Relaxed structures: NiCu2

A uniaxial stress strained NiCu2 along [110]. Positive strain is tensile. Indices refer to the conventional cell of the ordered crystal (I4/mmm). On the cubic axes of the simpler crystal in which Ni and Cu aren't told apart, [110] is of the type <100>. The atoms and the rest of the lattice relaxed, so that the only stress is the imposed one.

NiCu2 (I4/mmm), relaxed in AM05 (VASP):
{"group": "I4/mmm", "cell": {"a": 2.493, "c": 10.551}, "sites": [["Cu", "4e", 0, 0, 0.3355], ["Ni", "2a", 0, 0, 0]]}

NiCu2 (I4/mmm), relaxed in HSE06 (our DFT code):
{"group": "I4/mmm", "cell": {"a": 2.52, "c": 10.739}, "sites": [["Cu", "4e", 0, 0, 0.3362], ["Ni", "2a", 0, 0, 0]]}

NiCu2 (I4/mmm), relaxed in vdW-DF-C09 (SIESTA):
{"group": "I4/mmm", "cell": {"a": 2.484, "c": 10.602}, "sites": [["Cu", "4e", 0, 0, 0.3354], ["Ni", "2a", 0, 0, 0]]}

NiCu2 (I4/mmm), -0.8% uniaxial strain along [110], relaxed in r2SCAN (our DFT code):
{"group": "Fmmm", "cell": {"a": 3.505, "b": 3.543, "c": 10.652}, "sites": [["Cu", "8i", 0, 0, 0.3355], ["Ni", "4a", 0, 0, 0]]}

NiCu2 (I4/mmm), -0.8% uniaxial strain along [110], relaxed in PBEsol (our DFT code):
{"group": "Fmmm", "cell": {"a": 3.497, "b": 3.536, "c": 10.599}, "sites": [["Cu", "8i", 0, 0, 0.3354], ["Ni", "4a", 0, 0, 0]]}

NiCu2 (I4/mmm), -0.8% uniaxial strain along [110], relaxed in optPBE-vdW (VASP):
{"group": "Fmmm", "cell": {"a": 3.576, "b": 3.614, "c": 10.834}, "sites": [["Cu", "8i", 0, 0, 0.3358], ["Ni", "4a", 0, 0, 0]]}

NiCu2 (I4/mmm), -0.8% uniaxial strain along [110], relaxed in HSE06 (our DFT code):
{"group": "Fmmm", "cell": {"a": 3.536, "b": 3.574, "c": 10.784}, "sites": [["Cu", "8i", 0, 0, 0.3362], ["Ni", "4a", 0, 0, 0]]}

NiCu2 (I4/mmm), -1.6% uniaxial strain along [110], relaxed in r2SCAN (our DFT code):
{"group": "Fmmm", "cell": {"a": 3.477, "b": 3.554, "c": 10.692}, "sites": [["Cu", "8i", 0, 0, 0.3355], ["Ni", "4a", 0, 0, 0]]}

NiCu2 (I4/mmm), -1.6% uniaxial strain along [110], relaxed in PBEsol (our DFT code):
{"group": "Fmmm", "cell": {"a": 3.469, "b": 3.546, "c": 10.64}, "sites": [["Cu", "8i", 0, 0, 0.3354], ["Ni", "4a", 0, 0, 0]]}

NiCu2 (I4/mmm), -1.6% uniaxial strain along [110], relaxed in optPBE-vdW (VASP):
{"group": "Fmmm", "cell": {"a": 3.547, "b": 3.624, "c": 10.877}, "sites": [["Cu", "8i", 0, 0, 0.3358], ["Ni", "4a", 0, 0, 0]]}

NiCu2 (I4/mmm), -1.6% uniaxial strain along [110], relaxed in HSE06 (our DFT code):
{"group": "Fmmm", "cell": {"a": 3.507, "b": 3.584, "c": 10.827}, "sites": [["Cu", "8i", 0, 0, 0.3363], ["Ni", "4a", 0, 0, 0]]}

NiCu2 (I4/mmm), -2.4% uniaxial strain along [110], relaxed in r2SCAN (our DFT code):
{"group": "Fmmm", "cell": {"a": 3.448, "b": 3.566, "c": 10.733}, "sites": [["Cu", "8i", 0, 0, 0.3355], ["Ni", "4a", 0, 0, 0]]}

NiCu2 (I4/mmm), -2.4% uniaxial strain along [110], relaxed in PBEsol (our DFT code):
{"group": "Fmmm", "cell": {"a": 3.441, "b": 3.557, "c": 10.682}, "sites": [["Cu", "8i", 0, 0, 0.3354], ["Ni", "4a", 0, 0, 0]]}

NiCu2 (I4/mmm), -2.4% uniaxial strain along [110], relaxed in AM05 (VASP):
{"group": "Fmmm", "cell": {"a": 3.441, "b": 3.557, "c": 10.676}, "sites": [["Cu", "8i", 0, 0, 0.3355], ["Ni", "4a", 0, 0, 0]]}

NiCu2 (I4/mmm), -2.4% uniaxial strain along [110], relaxed in optPBE-vdW (VASP):
{"group": "Fmmm", "cell": {"a": 3.518, "b": 3.636, "c": 10.921}, "sites": [["Cu", "8i", 0, 0, 0.3358], ["Ni", "4a", 0, 0, 0]]}

NiCu2 (I4/mmm), -2.4% uniaxial strain along [110], relaxed in HSE06 (our DFT code):
{"group": "Fmmm", "cell": {"a": 3.479, "b": 3.596, "c": 10.869}, "sites": [["Cu", "8i", 0, 0, 0.3363], ["Ni", "4a", 0, 0, 0]]}

NiCu2 (I4/mmm), -2.4% uniaxial strain along [110], relaxed in vdW-DF-C09 (SIESTA):
{"group": "Fmmm", "cell": {"a": 3.429, "b": 3.548, "c": 10.743}, "sites": [["Cu", "8i", 0, 0, 0.3352], ["Ni", "4a", 0, 0, 0]]}

NiCu2 (I4/mmm), -2.4% uniaxial strain along [110], other dimensions held, relaxed in r2SCAN (our DFT code):
{"group": "Fmmm", "cell": {"a": 3.448, "b": 3.533, "c": 10.61}, "sites": [["Cu", "8i", 0, 0, 0.3353], ["Ni", "4a", 0, 0, 0]]}

NiCu2 (I4/mmm), -2.4% uniaxial strain along [110], other dimensions held, relaxed in PBEsol (our DFT code):
{"group": "Fmmm", "cell": {"a": 3.441, "b": 3.526, "c": 10.558}, "sites": [["Cu", "8i", 0, 0, 0.3352], ["Ni", "4a", 0, 0, 0]]}

NiCu2 (I4/mmm), -2.4% uniaxial strain along [110], other dimensions held, relaxed in optPBE-vdW (VASP):
{"group": "Fmmm", "cell": {"a": 3.518, "b": 3.605, "c": 10.791}, "sites": [["Cu", "8i", 0, 0, 0.3356], ["Ni", "4a", 0, 0, 0]]}

NiCu2 (I4/mmm), -2.4% uniaxial strain along [110], other dimensions held, relaxed in HSE06 (our DFT code):
{"group": "Fmmm", "cell": {"a": 3.479, "b": 3.564, "c": 10.741}, "sites": [["Cu", "8i", 0, 0, 0.336], ["Ni", "4a", 0, 0, 0]]}
